Relaxed structures: HfMoN

In HfMoN, a fraction x of the Hf atoms was replaced by Ti. Every composition used one cell of 12 atoms with 4 of these sites, and the atoms and the lattice relaxed.

HfMoN (P4/nmm), relaxed in PBEsol:
{"group": "P4/nmm", "origin": 2, "cell": {"a": 3.17, "c": 7.708}, "sites": [["Hf", "2c", 0.25, 0.25, 0.8446], ["Mo", "2c", 0.25, 0.25, 0.4146], ["N", "2c", 0.25, 0.25, 0.1325]]}

HfMoN (P4/nmm), relaxed in r2SCAN+D3(BJ)-ATM:
{"group": "P4/nmm", "origin": 2, "cell": {"a": 3.172, "c": 7.79}, "sites": [["Hf", "2c", 0.25, 0.25, 0.1586], ["Mo", "2c", 0.25, 0.25, 0.5855], ["N", "2c", 0.25, 0.25, 0.8703]]}

HfMoN (P4/nmm), relaxed in HSE06:
{"group": "P4/nmm", "origin": 2, "cell": {"a": 3.171, "c": 7.783}, "sites": [["Hf", "2c", 0.25, 0.25, 0.8414], ["Mo", "2c", 0.25, 0.25, 0.4153], ["N", "2c", 0.25, 0.25, 0.1306]]}

Hf3TiMo4N4 (I4mm), relaxed in PBEsol:
{"group": "I4mm", "cell": {"a": 4.446, "c": 15.314}, "sites": [["Hf", "2a", 0, 0, 0.3275], ["Hf", "4b", 0, 0.5, 0.174], ["Mo", "2a", 0, 0, 0.0423], ["Mo", "2a", 0, 0, 0.5425], ["Mo", "4b", 0, 0.5, 0.4557], ["N", "2a", 0, 0, 0.1839], ["N", "2a", 0, 0, 0.6855], ["N", "4b", 0, 0.5, 0.3171], ["Ti", "2a", 0, 0, 0.8247]]}

Hf3TiMo4N4 (I4mm), relaxed in r2SCAN+D3(BJ)-ATM:
{"group": "I4mm", "cell": {"a": 4.455, "c": 15.434}, "sites": [["Hf", "2a", 0, 0, 0.3282], ["Hf", "4b", 0, 0.5, 0.1729], ["Mo", "2a", 0, 0, 0.042], ["Mo", "2a", 0, 0, 0.5421], ["Mo", "4b", 0, 0.5, 0.4557], ["N", "2a", 0, 0, 0.1849], ["N", "2a", 0, 0, 0.6864], ["N", "4b", 0, 0.5, 0.3161], ["Ti", "2a", 0, 0, 0.827]]}

Hf3TiMo4N4 (I4mm), relaxed in HSE06:
{"group": "I4mm", "cell": {"a": 4.45, "c": 15.414}, "sites": [["Hf", "2a", 0, 0, 0.3282], ["Hf", "4b", 0, 0.5, 0.1729], ["Mo", "2a", 0, 0, 0.0416], ["Mo", "2a", 0, 0, 0.5417], ["Mo", "4b", 0, 0.5, 0.456], ["N", "2a", 0, 0, 0.1845], ["N", "2a", 0, 0, 0.6864], ["N", "4b", 0, 0.5, 0.3164], ["Ti", "2a", 0, 0, 0.8271]]}

HfTiMo2N2 (Imma), relaxed in PBEsol:
{"group": "Imma", "cell": {"a": 4.403, "b": 4.405, "c": 15.218}, "sites": [["Hf", "4e", 0, 0.25, 0.0758], ["Mo", "4e", 0, 0.25, 0.2944], ["Mo", "4e", 0, 0.25, 0.794], ["N", "4e", 0, 0.25, 0.4348], ["N", "4e", 0, 0.25, 0.9331], ["Ti", "4e", 0, 0.25, 0.5721]]}

HfTiMo2N2 (Imma), relaxed in r2SCAN+D3(BJ)-ATM:
{"group": "Imma", "cell": {"a": 4.414, "b": 4.417, "c": 15.311}, "sites": [["Hf", "4e", 0, 0.25, 0.4235], ["Mo", "4e", 0, 0.25, 0.2061], ["Mo", "4e", 0, 0.25, 0.7062], ["N", "4e", 0, 0.25, 0.0645], ["N", "4e", 0, 0.25, 0.5661], ["Ti", "4e", 0, 0.25, 0.9261]]}

HfTiMo2N2 (Imma), relaxed in HSE06:
{"group": "Imma", "cell": {"a": 4.407, "b": 4.409, "c": 15.28}, "sites": [["Hf", "4e", 0, 0.25, 0.0764], ["Mo", "4e", 0, 0.25, 0.2937], ["Mo", "4e", 0, 0.25, 0.7934], ["N", "4e", 0, 0.25, 0.4357], ["N", "4e", 0, 0.25, 0.9336], ["Ti", "4e", 0, 0.25, 0.5733]]}

HfTi3Mo4N4 (I4mm), relaxed in PBEsol:
{"group": "I4mm", "cell": {"a": 4.354, "c": 15.136}, "sites": [["Hf", "2a", 0, 0, 0.324], ["Mo", "2a", 0, 0, 0.0463], ["Mo", "2a", 0, 0, 0.5468], ["Mo", "4b", 0, 0.5, 0.4558], ["N", "2a", 0, 0, 0.1825], ["N", "2a", 0, 0, 0.6841], ["N", "4b", 0, 0.5, 0.3148], ["Ti", "2a", 0, 0, 0.8193], ["Ti", "4b", 0, 0.5, 0.1779]]}

HfTi3Mo4N4 (I4mm), relaxed in r2SCAN+D3(BJ)-ATM:
{"group": "I4mm", "cell": {"a": 4.37, "c": 15.198}, "sites": [["Hf", "2a", 0, 0, 0.3248], ["Mo", "2a", 0, 0, 0.0459], ["Mo", "2a", 0, 0, 0.5463], ["Mo", "4b", 0, 0.5, 0.4564], ["N", "2a", 0, 0, 0.1831], ["N", "2a", 0, 0, 0.6847], ["N", "4b", 0, 0.5, 0.3142], ["Ti", "2a", 0, 0, 0.8209], ["Ti", "4b", 0, 0.5, 0.1765]]}

HfTi3Mo4N4 (I4mm), relaxed in HSE06:
{"group": "I4mm", "cell": {"a": 4.357, "c": 15.169}, "sites": [["Hf", "2a", 0, 0, 0.3249], ["Mo", "2a", 0, 0, 0.0457], ["Mo", "2a", 0, 0, 0.5461], ["Mo", "4b", 0, 0.5, 0.4567], ["N", "2a", 0, 0, 0.183], ["N", "2a", 0, 0, 0.6851], ["N", "4b", 0, 0.5, 0.3139], ["Ti", "2a", 0, 0, 0.8204], ["Ti", "4b", 0, 0.5, 0.1767]]}

TiMoN (P4/nmm), relaxed in PBEsol:
{"group": "P4/nmm", "origin": 2, "cell": {"a": 3.028, "c": 7.574}, "sites": [["Mo", "2c", 0.25, 0.25, 0.4047], ["N", "2c", 0.25, 0.25, 0.1312], ["Ti", "2c", 0.25, 0.25, 0.8631]]}

TiMoN (P4/nmm), relaxed in r2SCAN+D3(BJ)-ATM:
{"group": "P4/nmm", "origin": 2, "cell": {"a": 3.049, "c": 7.567}, "sites": [["Mo", "2c", 0.25, 0.25, 0.407], ["N", "2c", 0.25, 0.25, 0.1299], ["Ti", "2c", 0.25, 0.25, 0.8594]]}

TiMoN (P4/nmm), relaxed in HSE06:
{"group": "P4/nmm", "origin": 2, "cell": {"a": 3.037, "c": 7.543}, "sites": [["Mo", "2c", 0.25, 0.25, 0.592], ["N", "2c", 0.25, 0.25, 0.871], ["Ti", "2c", 0.25, 0.25, 0.1414]]}
